Crystal record: Sc5NiSb9 (P4/n)

The starting structure is that of Zr5NiSb9 (P4/n), with Zr replaced by Sc.

Method
VASP relaxed the atoms and the lattice in PBE, with PBE PAW potentials (Sc_sv, Ni_pv, Sb), a 520 eV cutoff, Gaussian smearing of 0.1 eV and 3×3×3 k-points along the computed cell's own vectors. The spins are collinear and spin–orbit coupling is left out, so no moment has an orbital part. An atom's moment is the part within a sphere round it, so the atoms' moments needn't add up to the cell's.

Computing times, on virtual CPUs of a shared Intel Xeon server
Method | k-points | Work | Runs | Total CPU time
PBE (VASP) | 3×3×3 | 1 cell of 30 atoms, relaxed | 4 | 2.8 h
A total includes any relaxation, mostly from another method's geometry, and further runs for band edges, spin states, other properties or references, whose cells and meshes can differ.

The PBE formation energy is against the pure elements, each relaxed by the same method, and has no fitted corrections. In a test on known compounds, such values lay typically 0.05 eV per atom from measured enthalpies, and over 0.18 in one case of ten. It doesn't show whether the crystal is stable against other compounds.

Structure
The crystal is tetragonal (P4/n). Its 30-atom cell in POSCAR format:
Sc5NiSb9
1.0
8.9037 0 0
0 8.9037 0
0 0 8.9677
Sc Ni Sb
10 2 18
Direct
0.5 0 0.2564
0 0.5 0.7436
0.2933 0.6039 0.2668
0.7067 0.3961 0.2668
0.7933 0.1039 0.7332
0.2067 0.8961 0.7332
0.3961 0.2933 0.7332
0.6039 0.7067 0.7332
0.8961 0.7933 0.2668
0.1039 0.2067 0.2668
0.5 0.5 0
0 0 0
0.7719 0.5857 0.9991
0.2281 0.4143 0.9991
0.2719 0.0857 0.0009
0.7281 0.9143 0.0009
0.4143 0.7719 0.0009
0.5857 0.2281 0.0009
0.9143 0.2719 0.9991
0.0857 0.7281 0.9991
0 0.5 0.3943
0.5 0 0.6057
0.1973 0.9046 0.3856
0.8027 0.0954 0.3856
0.6973 0.4046 0.6144
0.3027 0.5954 0.6144
0.0954 0.1973 0.6144
0.9046 0.8027 0.6144
0.5954 0.6973 0.3856
0.4046 0.3027 0.3856

Spin moments in μB, in the same order of atoms:
PBE: 0.00 0.00 0.00 0.00 0.00 0.00 0.00 0.00 0.00 0.00 0.00 0.00 0.00 0.00 0.00 0.00 0.00 0.00 0.00 0.00 0.00 0.00 0.00 0.00 0.00 0.00 0.00 0.00 0.00 0.00

Results
Net spin moment of the 30-atom cell: PBE gives 0.00 μB
Formation energy: PBE gives −0.558 eV/atom
Volume: PBE gives 23.70 Å³ per atom

In PBE the state given has no atom with a moment of 0.1 μB or more, and no gap or one of under 0.1 eV. Its spins started with sizes of 1.5 μB on Ni. The crystal was first relaxed from a start with parallel spins, and one other pattern of signs was then tried at that geometry. That ended with much the same moments as the first. An order that wasn't tried may lie lower. The relaxation kept the symmetry of the atoms and their starting spins. Any distortions of under 0.02 Å were then averaged out.